Relaxed structures: RbKAuAs

Biaxial strain was applied to RbKAuAs in the (010) plane. Positive strain is tensile. Indices refer to the conventional cell of the ordered crystal (P21/m). The atoms and the rest of the lattice relaxed, so that the only stress is the imposed one.

RbKAuAs (P21/m), relaxed in optB88-vdW (CP2K):
{"group": "P2_1/m", "cell": {"a": 6.229, "b": 6.41, "c": 6.554, "beta": 106.4}, "sites": [["As", "2e", 0.2433, 0.75, 0.2725], ["Au", "2a", 0, 0, 0], ["K", "2e", 0.1797, 0.25, 0.5011], ["Rb", "2e", 0.4655, 0.75, 0.8336]]}

RbKAuAs (P21/m), -0.75% biaxial strain in the (010) plane, relaxed in r2SCAN (our DFT code):
{"group": "P2_1/m", "cell": {"a": 6.185, "b": 6.423, "c": 6.516, "beta": 106.61}, "sites": [["As", "2e", 0.2356, 0.75, 0.2658], ["Au", "2a", 0, 0, 0], ["K", "2e", 0.1842, 0.25, 0.5002], ["Rb", "2e", 0.4653, 0.75, 0.8316]]}

RbKAuAs (P21/m), -0.75% biaxial strain in the (010) plane, relaxed in PBEsol (our DFT code):
{"group": "P2_1/m", "cell": {"a": 6.167, "b": 6.304, "c": 6.448, "beta": 106.45}, "sites": [["As", "2e", 0.2406, 0.75, 0.2667], ["Au", "2a", 0, 0, 0], ["K", "2e", 0.182, 0.25, 0.5044], ["Rb", "2e", 0.4659, 0.75, 0.8301]]}

RbKAuAs (P21/m), -0.75% biaxial strain in the (010) plane, relaxed in optB88-vdW (CP2K):
{"group": "P2_1/m", "cell": {"a": 6.182, "b": 6.458, "c": 6.505, "beta": 106.4}, "sites": [["As", "2e", 0.2439, 0.75, 0.2723], ["Au", "2a", 0, 0, 0], ["K", "2e", 0.1795, 0.25, 0.5025], ["Rb", "2e", 0.4667, 0.75, 0.834]]}

RbKAuAs (P21/m), -1.5% biaxial strain in the (010) plane, relaxed in r2SCAN (our DFT code):
{"group": "P2_1/m", "cell": {"a": 6.138, "b": 6.475, "c": 6.467, "beta": 106.61}, "sites": [["As", "2e", 0.2356, 0.75, 0.266], ["Au", "2a", 0, 0, 0], ["K", "2e", 0.1844, 0.25, 0.5006], ["Rb", "2e", 0.4658, 0.75, 0.8322]]}

RbKAuAs (P21/m), -1.5% biaxial strain in the (010) plane, relaxed in PBEsol (our DFT code):
{"group": "P2_1/m", "cell": {"a": 6.12, "b": 6.354, "c": 6.399, "beta": 106.45}, "sites": [["As", "2e", 0.2407, 0.75, 0.2669], ["Au", "2a", 0, 0, 0], ["K", "2e", 0.1822, 0.25, 0.5051], ["Rb", "2e", 0.4666, 0.75, 0.8307]]}

RbKAuAs (P21/m), -1.5% biaxial strain in the (010) plane, relaxed in optB88-vdW (CP2K):
{"group": "P2_1/m", "cell": {"a": 6.135, "b": 6.514, "c": 6.455, "beta": 106.4}, "sites": [["As", "2e", 0.2431, 0.75, 0.2729], ["Au", "2a", 0, 0, 0], ["K", "2e", 0.1801, 0.25, 0.502], ["Rb", "2e", 0.4668, 0.75, 0.8351]]}

RbKAuAs (P21/m), -2.25% biaxial strain in the (010) plane, relaxed in r2SCAN (our DFT code):
{"group": "P2_1/m", "cell": {"a": 6.092, "b": 6.531, "c": 6.417, "beta": 106.61}, "sites": [["As", "2e", 0.2354, 0.75, 0.266], ["Au", "2a", 0, 0, 0], ["K", "2e", 0.1844, 0.25, 0.5009], ["Rb", "2e", 0.4666, 0.75, 0.8328]]}

RbKAuAs (P21/m), -2.25% biaxial strain in the (010) plane, relaxed in PBEsol (our DFT code):
{"group": "P2_1/m", "cell": {"a": 6.073, "b": 6.408, "c": 6.35, "beta": 106.45}, "sites": [["As", "2e", 0.2407, 0.75, 0.267], ["Au", "2a", 0, 0, 0], ["K", "2e", 0.1823, 0.25, 0.5056], ["Rb", "2e", 0.4672, 0.75, 0.8312]]}

RbKAuAs (P21/m), -2.25% biaxial strain in the (010) plane, relaxed in optB88-vdW (CP2K):
{"group": "P2_1/m", "cell": {"a": 6.088, "b": 6.571, "c": 6.406, "beta": 106.4}, "sites": [["As", "2e", 0.2428, 0.75, 0.2729], ["Au", "2a", 0, 0, 0], ["K", "2e", 0.1802, 0.25, 0.5021], ["Rb", "2e", 0.4675, 0.75, 0.8358]]}

RbKAuAs (P21/m), -2.25% biaxial strain in the (010) plane, other dimensions held, relaxed in r2SCAN (our DFT code):
{"group": "P2_1/m", "cell": {"a": 6.092, "b": 6.374, "c": 6.417, "beta": 106.61}, "sites": [["As", "2e", 0.2399, 0.75, 0.2697], ["Au", "2a", 0, 0, 0], ["K", "2e", 0.1842, 0.25, 0.5018], ["Rb", "2e", 0.4655, 0.75, 0.8319]]}

RbKAuAs (P21/m), -2.25% biaxial strain in the (010) plane, other dimensions held, relaxed in PBEsol (our DFT code):
{"group": "P2_1/m", "cell": {"a": 6.073, "b": 6.258, "c": 6.35, "beta": 106.45}, "sites": [["As", "2e", 0.2449, 0.75, 0.2707], ["Au", "2a", 0, 0, 0], ["K", "2e", 0.1822, 0.25, 0.5064], ["Rb", "2e", 0.4662, 0.75, 0.8305]]}

RbKAuAs (P21/m), -2.25% biaxial strain in the (010) plane, other dimensions held, relaxed in optB88-vdW (CP2K):
{"group": "P2_1/m", "cell": {"a": 6.088, "b": 6.412, "c": 6.406, "beta": 106.4}, "sites": [["As", "2e", 0.2472, 0.75, 0.2766], ["Au", "2a", 0, 0, 0], ["K", "2e", 0.1799, 0.25, 0.5031], ["Rb", "2e", 0.4664, 0.75, 0.835]]}
